Relaxed structures: RuCoPbO6

One point defect at a time was put into RuCoPbO6: Pb interstitial; H interstitial. The perfect cell has 27 atoms. Its lattice was held, and the atoms relaxed.

RuCoPbO6 (P312), spin-polarized, relaxed in r2SCAN+rVV10:
{"group": "P312", "cell": {"a": 5.026, "c": 4.774}, "sites": [["Co", "1d", "1/3", "2/3", 0.5], ["O", "6l", 0.0078, 0.3834, 0.2824], ["Pb", "1a", 0, 0, 0], ["Ru", "1f", "2/3", "1/3", 0.5]]}

A neutral Pb interstitial in RuCoPbO6 (P312), 27-atom cell, spin-polarized, relaxed in r2SCAN:
{"group": "R32", "cell": {"a": 8.726, "c": 14.741}, "sites": [["Co", "3a", 0, 0, 0], ["Co", "6c", 0, 0, 0.3155], ["O", "18f", 0.0574, 0.2004, 0.7497], ["O", "18f", 0.0868, 0.209, 0.0684], ["O", "18f", 0.0974, 0.8963, 0.3947], ["Pb", "3b", 0, 0, 0.5], ["Pb", "9e", 0, 0.63, 0.5], ["Ru", "9d", 0, 0.3331, 0]]}

A neutral Pb interstitial in RuCoPbO6 (P312), 27-atom cell, spin-polarized, relaxed in PBEsol (doubtful):
{"group": "R32", "cell": {"a": 8.738, "c": 14.811}, "sites": [["Co", "3b", 0, 0, 0.5], ["Co", "6c", 0, 0, 0.1849], ["O", "18f", 0.0491, 0.1982, 0.2487], ["O", "18f", 0.0846, 0.2071, 0.5668], ["O", "18f", 0.0929, 0.8929, 0.8916], ["Pb", "3a", 0, 0, 0], ["Pb", "9d", 0, 0.6305, 0], ["Ru", "9e", 0, 0.3337, 0.5]]}

A neutral Pb interstitial in RuCoPbO6 (P312), 27-atom cell, spin-polarized, relaxed in r2SCAN+rVV10:
{"group": "R32", "cell": {"a": 8.705, "c": 14.323}, "sites": [["Co", "3a", 0, 0, 0], ["Co", "6c", 0, 0, 0.3131], ["O", "18f", 0.056, 0.2003, 0.7529], ["O", "18f", 0.0896, 0.2102, 0.0693], ["O", "18f", 0.0933, 0.8902, 0.3949], ["Pb", "3b", 0, 0, 0.5], ["Pb", "9e", 0, 0.6329, 0.5], ["Ru", "9d", 0, 0.3343, 0]]}

A neutral H interstitial in RuCoPbO6 (P312), 27-atom cell, spin-polarized, relaxed in r2SCAN:
28
Lattice="-2.519 -4.363 4.9138 5.038 0 4.9138 -2.519 4.363 4.9138" pbc="T T T"
O -1.574 -2.586 3.577
O -1.515 2.772 3.575
O 3.101 0.008 3.716
Pb -2.388 -4.267 4.987
Pb -0.22 0.045 4.969
H 2.402 -0.079 5.376
O 1.894 -0.017 6.227
O -0.974 -1.619 6.421
O -3.075 0.03 6.392
O -0.922 1.771 6.401
O 1.553 2.822 6.441
O 1.612 -2.713 6.46
Co -2.493 -1.393 7.447
Co 2.528 -1.428 7.412
Ru -2.505 1.532 7.438
Ru 2.56 1.568 7.433
Ru -0.001 -2.868 7.507
Co 0.009 2.964 7.486
O 3.074 0.032 8.402
O 0.919 1.665 8.43
O -1.59 -2.623 8.515
O 0.994 -1.567 8.466
O -1.92 0.036 8.491
O -1.532 2.773 8.504
Pb 0.009 0.062 9.899
O 1.607 -2.617 11.29
O 1.535 2.766 11.287
O -3.089 0.023 11.371

A neutral H interstitial in RuCoPbO6 (P312), 27-atom cell, spin-polarized, relaxed in PBEsol:
28
Lattice="-2.5224 -4.3689 4.9371 5.0447 0 4.9371 -2.5224 4.3689 4.9371" pbc="T T T"
O -1.572 -2.563 3.581
O -1.508 2.767 3.567
O 3.072 0.003 3.75
Pb -2.381 -4.283 5.013
Pb -0.221 0.052 5.001
H 2.422 -0.082 5.368
O 1.915 -0.021 6.246
O -3.052 0.031 6.434
O 1.608 -2.718 6.522
O -0.981 -1.641 6.476
O -0.931 1.803 6.451
O 1.541 2.808 6.498
Co 2.524 -1.432 7.44
Ru 2.571 1.565 7.45
Co -2.495 -1.389 7.484
Ru -2.512 1.536 7.477
Co 0.011 2.961 7.538
Ru -0.005 -2.874 7.555
O 3.067 0.036 8.4
O -1.592 -2.61 8.548
O 1.008 -1.58 8.483
O -1.946 0.037 8.516
O 0.919 1.676 8.451
O -1.529 2.762 8.536
Pb 0.015 0.067 9.946
O 1.606 -2.592 11.348
O 1.522 2.748 11.351
O -3.076 0.019 11.459

A neutral H interstitial in RuCoPbO6 (P312), 27-atom cell, spin-polarized, relaxed in r2SCAN+rVV10:
28
Lattice="-2.5129 -4.3525 4.7743 5.0258 0 4.7743 -2.5129 4.3525 4.7743" pbc="T T T"
O -1.581 -2.594 3.51
O 0.978 -1.567 3.524
O -1.52 2.769 3.51
O 3.111 0.008 3.648
Pb -2.398 -4.269 4.844
Pb -0.196 0.052 4.824
H 2.4 -0.069 5.159
O 1.888 -0.015 6.024
O 1.621 -2.718 6.247
O -0.967 -1.596 6.211
O -3.098 0.025 6.19
O -0.909 1.749 6.194
O 1.556 2.838 6.23
Co -2.492 -1.396 7.241
Co 2.525 -1.421 7.203
Ru -2.5 1.526 7.234
Ru 2.548 1.557 7.22
Ru -0.003 -2.855 7.286
Co 0.005 2.96 7.274
O 3.08 0.027 8.202
O 0.907 1.653 8.22
O -1.596 -2.634 8.307
O 0.982 -1.541 8.253
O -1.892 0.03 8.284
Pb 0.013 0.058 9.62
O 1.612 -2.628 10.945
O 1.543 2.779 10.94
O -3.105 0.021 11.019
